MoCoIr (Imma)

This crystal was built from NbCo2 (Fd-3m) by replacing Nb by W, then replacing 50% of the Co by Ir in an ordered pattern, then replacing W by Mo.

Method
The DFT code relaxed the cell in PBEsol, with the DFT code's soft PAW datasets, plane waves to 420 eV, Gaussian smearing of 0.1 eV. That geometry also served for r2SCAN. A copy was also relaxed with the machine-learned potential SevenNet-l3i5.

Computing times, on virtual CPUs of a shared Intel Xeon (Granite Rapids) server
Method | k-points | One run
PBEsol | 10×10×10 | 2 min on 4 CPUs
r2SCAN | 10×10×10 | 5.2 min on 2 CPUs
SevenNet-l3i5 | n/a | under 1 s on 1 CPU
One run is the wall time to compute the 6-atom cell from scratch, at fixed geometry with those k-points, plus any analysis of its bands, orbitals and charges, which differs between methods.

A machine-learned potential finds that this structure, once disturbed, distorts and gains at least 60 meV per atom. The density of states is a broadened average over interpolated bands, and can be 20% or more from the value at the Fermi level itself. The spins were started parallel, and another order may lie lower.

Structure
The crystal is orthorhombic (Imma). Its primitive cell in JSON:
{"lattice_angstrom": [[0.0, 3.5946, 3.5946], [3.3991, 0.1496, 3.445], [3.3991, 3.445, 0.1496]], "species": ["Ir", "Ir", "Co", "Co", "Mo", "Mo"], "fractional": [[0.625, 0.625, 0.625], [0.125, 0.625, 0.625], [0.625, 0.125, 0.625], [0.625, 0.625, 0.125], [0.0013, 0.9987, 0.9987], [0.2487, 0.2513, 0.2513]]}

Stability
At 0 K, SevenNet-l3i5 finds it unstable, with imaginary vibration at the zone centre (down to 96i cm⁻¹).

Properties
Property | PBEsol | SevenNet-l3i5 | r2SCAN
Formation energy (eV/atom) | 0.017 | −0.072 | n/a
Spin moment per atom (μB) | 0.36 | n/a | 0.55
Volume per atom (Å³) | 13.42 | 13.76 | n/a
Bulk modulus (GPa) | n/a | 262 | n/a
Density of states at E_F (states/eV per atom) | 1.31 | n/a | 0.99

It has no band gap in PBEsol, and the states at the Fermi level are mainly Co d, Mo d and Ir d.